Relaxed structures: MgWO4

In MgWO4, one Mg atom in 4 was replaced by Na, Au or Bi. All runs used one cell of 24 atoms, in which the atoms and the lattice relaxed.

Na substituting for Mg in MgWO4 (P2/c), 1 in 4, spin-polarized, relaxed in r2SCAN:
24
Lattice="-4.6355 0 -4.966 4.8304 0 -4.9978 -4.733 -5.7765 0.0159" pbc="T T T"
Mg 0.183 -0.939 -8.753
W -2.196 -3.93 -8.71
O -5.721 -5.111 -8.088
O -1.136 -2.21 -7.788
O -3.196 -3.416 -7.221
O 1.319 -0.803 -7.055
W -2.172 -1.862 -6.283
Na -4.611 -4.76 -6.211
O 3.683 -0.746 -5.545
O -1.075 -0.803 -5.4
O -1.31 -3.547 -5.334
O -6.027 -3.416 -5.202
O 1.38 -2.21 -4.667
O -3.255 -2.26 -4.589
O -8.215 -5.03 -4.476
O -3.502 -5.111 -4.335
W -2.293 -3.982 -3.728
Mg 0.06 -0.939 -3.702
O -5.838 -5.03 -2.949
O -1.331 -2.26 -2.868
O -3.277 -3.547 -2.123
O 1.196 -0.746 -1.944
Mg -4.709 -4.798 -1.23
W -2.415 -1.862 -1.174

Na substituting for Mg in MgWO4 (P2/c), 1 in 4, spin-polarized, relaxed in PBEsol:
24
Lattice="-4.6801 0 -4.9637 4.8394 0 -4.9605 -4.7597 -5.7565 -0.0016" pbc="T T T"
W -2.241 -3.897 -8.685
Mg 0.144 -0.979 -8.714
O -5.791 -5.095 -8.1
O -1.214 -2.214 -7.751
O -3.248 -3.395 -7.19
O 1.311 -0.806 -7.036
Na -4.66 -4.756 -6.204
W -2.282 -1.837 -6.213
O 3.7 -0.701 -5.506
O -1.112 -0.806 -5.369
O -1.328 -3.526 -5.327
O -6.073 -3.395 -5.219
O -3.343 -2.307 -4.652
O 1.413 -2.214 -4.654
O -8.281 -5.004 -4.479
O -3.53 -5.095 -4.308
W -2.32 -3.938 -3.722
Mg 0.055 -0.979 -3.691
O -5.879 -5.004 -2.97
O -1.297 -2.307 -2.792
O -3.312 -3.526 -2.118
O 1.179 -0.701 -1.936
Mg -4.74 -4.759 -1.242
W -2.358 -1.837 -1.232

Na substituting for Mg in MgWO4 (P2/c), 1 in 4, spin-polarized, relaxed in r2SCAN+rVV10:
24
Lattice="-4.6198 0 -4.9539 4.8047 0 -4.9769 -4.7123 -5.7533 0.0115" pbc="T T T"
W -2.194 -3.916 -8.684
Mg 0.175 -0.936 -8.724
O -5.703 -5.098 -8.059
O -1.133 -2.206 -7.767
O -3.196 -3.401 -7.196
O 1.306 -0.79 -7.032
W -2.17 -1.85 -6.263
Na -4.597 -4.743 -6.195
O 3.664 -0.734 -5.519
O -1.075 -0.79 -5.381
O -1.301 -3.531 -5.318
O -5.997 -3.401 -5.195
O -3.252 -2.254 -4.579
O 1.364 -2.206 -4.647
O -8.184 -5.017 -4.472
O -3.49 -5.098 -4.332
W -2.287 -3.969 -3.718
Mg 0.056 -0.936 -3.689
O -5.814 -5.017 -2.942
O -1.322 -2.254 -2.858
O -3.272 -3.531 -2.118
O 1.187 -0.734 -1.941
Mg -4.689 -4.779 -1.23
W -2.403 -1.85 -1.173

Au substituting for Mg in MgWO4 (P2/c), 1 in 4, spin-polarized, relaxed in r2SCAN:
24
Lattice="-4.635 0 -4.9253 4.8593 0 -4.9837 -4.7472 -5.8124 0.0292" pbc="T T T"
W -2.177 -3.933 -8.656
Mg 0.186 -1.024 -8.728
O -5.717 -5.099 -7.953
O -1.171 -2.23 -7.707
O -3.207 -3.428 -7.166
O 1.366 -0.846 -7.087
Au -4.607 -4.869 -6.164
W -2.245 -1.865 -6.186
O 3.711 -0.701 -5.511
O -1.271 -3.56 -5.269
O -1.085 -0.846 -5.3
O -6.007 -3.428 -5.161
O 1.451 -2.23 -4.679
O -3.308 -2.333 -4.638
O -3.497 -5.099 -4.375
O -8.227 -5.039 -4.424
W -2.289 -3.909 -3.701
Mg 0.095 -1.024 -3.658
O -5.846 -5.039 -2.92
O -1.27 -2.333 -2.765
O -3.308 -3.56 -2.133
O 1.204 -0.701 -1.95
Mg -4.719 -4.788 -1.209
W -2.334 -1.865 -1.216

Au substituting for Mg in MgWO4 (P2/c), 1 in 4, spin-polarized, relaxed in PBEsol:
24
Lattice="-4.6249 0 -4.915 4.8583 0 -4.9824 -4.7416 -5.7988 0.0337" pbc="T T T"
Mg 0.192 -1.014 -8.713
W -2.167 -3.914 -8.643
O -5.707 -5.093 -7.922
O -1.167 -2.234 -7.705
O -3.207 -3.426 -7.143
O 1.368 -0.835 -7.069
Au -4.596 -4.868 -6.152
W -2.241 -1.871 -6.178
O 3.719 -0.696 -5.511
O -1.26 -3.543 -5.263
O -1.076 -0.835 -5.303
O -5.984 -3.426 -5.162
O 1.459 -2.234 -4.667
O -3.301 -2.328 -4.622
O -3.484 -5.093 -4.383
O -8.219 -5.029 -4.406
W -2.283 -3.886 -3.695
Mg 0.1 -1.014 -3.659
O -5.831 -5.029 -2.916
O -1.266 -2.328 -2.767
O -3.307 -3.543 -2.126
O 1.198 -0.696 -1.946
Mg -4.712 -4.776 -1.204
W -2.325 -1.871 -1.211

Au substituting for Mg in MgWO4 (P2/c), 1 in 4, spin-polarized, relaxed in r2SCAN+rVV10:
24
Lattice="-4.6183 0 -4.9206 4.832 0 -4.9696 -4.7252 -5.7824 0.0245" pbc="T T T"
Mg 0.176 -1.012 -8.715
W -2.176 -3.914 -8.642
O -5.697 -5.084 -7.947
O -1.166 -2.22 -7.697
O -3.208 -3.408 -7.155
O 1.351 -0.833 -7.075
Au -4.592 -4.847 -6.157
W -2.239 -1.853 -6.177
O 3.689 -0.688 -5.497
O -1.267 -3.541 -5.265
O -1.084 -0.833 -5.287
O -5.976 -3.408 -5.159
O 1.433 -2.22 -4.666
O -3.304 -2.323 -4.63
O -3.487 -5.084 -4.367
O -8.195 -5.022 -4.425
W -2.282 -3.891 -3.697
Mg 0.091 -1.012 -3.648
O -5.82 -5.022 -2.919
O -1.261 -2.323 -2.763
O -3.298 -3.541 -2.128
O 1.196 -0.688 -1.945
Mg -4.698 -4.767 -1.212
W -2.326 -1.853 -1.216

Bi substituting for Mg in MgWO4 (P2/c), 1 in 4, spin-polarized, relaxed in r2SCAN:
24
Lattice="-4.6644 0 -5.0053 4.9714 0 -5.1404 -4.8179 -5.727 0.0675" pbc="T T T"
Mg 0.244 -1.043 -8.996
W -2.14 -3.859 -8.844
O -5.714 -5.095 -8.253
O -1.121 -2.186 -7.863
O -3.2 -3.341 -7.38
O 1.381 -0.772 -7.26
Bi -4.626 -4.715 -6.274
W -2.174 -1.85 -6.314
O -1.292 -3.516 -5.424
O -0.997 -0.772 -5.423
O -6.052 -3.341 -5.167
O -3.3 -2.321 -4.754
O 1.505 -2.186 -4.819
O -8.292 -4.96 -4.472
O -3.538 -5.095 -4.295
W -2.294 -3.839 -3.771
Mg 0.14 -1.043 -3.686
O -5.931 -4.96 -2.934
O -1.287 -2.321 -2.788
O -3.296 -3.516 -2.118
O 1.242 -0.715 -1.94
Mg -4.78 -4.716 -1.201
W -2.413 -1.85 -1.228
O -1.165 -0.715 -0.596

Bi substituting for Mg in MgWO4 (P2/c), 1 in 4, spin-polarized, relaxed in PBEsol:
24
Lattice="-4.6677 0 -5.0023 4.9756 0 -5.138 -4.8217 -5.718 0.0678" pbc="T T T"
Mg 0.25 -1.042 -8.995
W -2.141 -3.845 -8.839
O -5.719 -5.083 -8.25
O -1.128 -2.184 -7.867
O -3.204 -3.333 -7.365
O 1.381 -0.777 -7.254
Bi -4.629 -4.716 -6.27
W -2.182 -1.852 -6.314
O -1.297 -3.511 -5.418
O -0.996 -0.777 -5.422
O -6.054 -3.333 -5.175
O 1.513 -2.184 -4.809
O -3.302 -2.323 -4.747
O -8.306 -4.952 -4.463
O -3.539 -5.083 -4.29
W -2.295 -3.826 -3.769
Mg 0.135 -1.042 -3.681
O -5.928 -4.952 -2.938
O -1.289 -2.323 -2.79
O -3.293 -3.511 -2.119
O 1.237 -0.705 -1.933
Mg -4.783 -4.706 -1.2
W -2.408 -1.852 -1.223
O -1.16 -0.705 -0.602

Bi substituting for Mg in MgWO4 (P2/c), 1 in 4, spin-polarized, relaxed in r2SCAN+rVV10:
24
Lattice="-4.6477 0 -4.9933 4.9535 0 -5.128 -4.8006 -5.7015 0.0673" pbc="T T T"
Mg 0.246 -1.04 -8.981
W -2.133 -3.845 -8.823
O -5.693 -5.082 -8.231
O -1.109 -2.178 -7.844
O -3.194 -3.319 -7.366
O 1.376 -0.761 -7.25
Bi -4.609 -4.687 -6.259
W -2.163 -1.838 -6.299
O 3.792 -0.702 -5.722
O -1.283 -3.5 -5.413
O -0.994 -0.761 -5.402
O -6.025 -3.319 -5.151
O 1.491 -2.178 -4.807
O -3.294 -2.314 -4.745
O -8.264 -4.948 -4.464
O -3.526 -5.082 -4.286
W -2.286 -3.826 -3.762
Mg 0.136 -1.04 -3.671
O -5.909 -4.948 -2.925
O -1.277 -2.314 -2.778
O -3.289 -3.5 -2.111
O 1.238 -0.702 -1.936
Mg -4.762 -4.696 -1.198
W -2.408 -1.838 -1.225
